Relaxed structures: GaTe

In GaTe, every Te atom was replaced by S or Se. Each began in the structure of GaTe, and the atoms and the lattice relaxed within its symmetry.

GaTe (P63/mmc), relaxed in LDA (SIESTA):
{"group": "P6_3/mmc", "cell": {"a": 4.036, "c": 16.326}, "sites": [["Ga", "4f", "1/3", "2/3", 0.1764], ["Te", "4f", "1/3", "2/3", 0.5981]]}

GaS (P63/mmc), relaxed in PBE+D3(BJ) (our DFT code):
{"group": "P6_3/mmc", "cell": {"a": 3.591, "c": 15.446}, "sites": [["Ga", "4f", "1/3", "2/3", 0.1708], ["S", "4f", "1/3", "2/3", 0.6003]]}

GaSe (P63/mmc), held on the lattice of GaTe, relaxed in PBE+D3(BJ) (our DFT code):
{"group": "P6_3/mmc", "cell": {"a": 4.077, "c": 16.666}, "sites": [["Ga", "4f", "1/3", "2/3", 0.1755], ["Se", "4f", "1/3", "2/3", 0.6128]]}
